Crystal record: Y2CuPd (Fm-3m)

This crystal was modelled from Y2RhPd (Fm-3m) by replacing Rh by Cu.

How was it computed?
The geometry is from r2SCAN (our DFT code, 500 eV cutoff) under symmetry constraints. Values from PBEsol (our DFT code) follow a separate relaxation.

Computing times, on virtual CPUs of a shared AMD EPYC server
Method | k-points | One run
r2SCAN (our DFT code) | 10×10×10 | 29 s on 1 CPU
PBEsol (our DFT code) | 10×10×10 | 17 s on 1 CPU
MS2 (VASP) | 10×10×10 | not given
HSE06 (our DFT code) | 8×8×8 | 39 s on 4 CPUs
HSEsol (our DFT code) | 8×8×8 | 30 s on 4 CPUs
One run is the wall time to compute the 4-atom cell from scratch, at fixed geometry with those k-points, plus any analysis of its bands, orbitals and charges, which differs between methods.

The plasma energy is the unscreened one, from the bands' slopes on the Fermi surface, which was sampled on a fine grid of its own, and not on the k-mesh. It is not the plasmon's energy, which is shifted by transitions between bands. Among metals that have been measured, Drude fits to optical data mostly come within 10% of such values for simple and noble metals. They are up to about 40% lower for transition metals and their compounds, and lower still for strongly correlated ones. The resistivity is only the part that phonons cause in a perfect, ordered crystal, by the Boltzmann equation with harmonic phonons and no thermal expansion. In tests, half of 74 compounds measured 1.1 to 2 times r2SCAN's value, or 1.2 to 2.1 times PBEsol's, in part from their defects. A quarter measured more, carbides often several times as much, and a few about a third less than was computed.

Where are the atoms?
{"space_group": "Fm-3m (No. 225)", "abc_angstrom": [6.967, 6.967, 6.967], "angles": [90, 90, 90], "sites": [["Y", "8c", 0.25, 0.25, 0.25], ["Cu", "4a", 0, 0, 0], ["Pd", "4b", 0, 0, 0.5]]}

What is known of its stability?
At 0 K, r2SCAN finds no imaginary vibration in a supercell of 108 atoms.

What does the calculation predict?
Property | r2SCAN | PBEsol
Formation energy (eV/atom) | −0.570 | −0.538
Volume per atom (Å³) | 21.14 | 20.48
Resistivity from phonons at 300 K (mean over directions), in μΩ cm | 19.9 | 21.0
Drude plasma energy (mean over directions), in eV | 5.62 | 5.42

It has no band gap in r2SCAN, and the states at the Fermi level are mainly Y d. It has none in HSE06 or HSEsol either.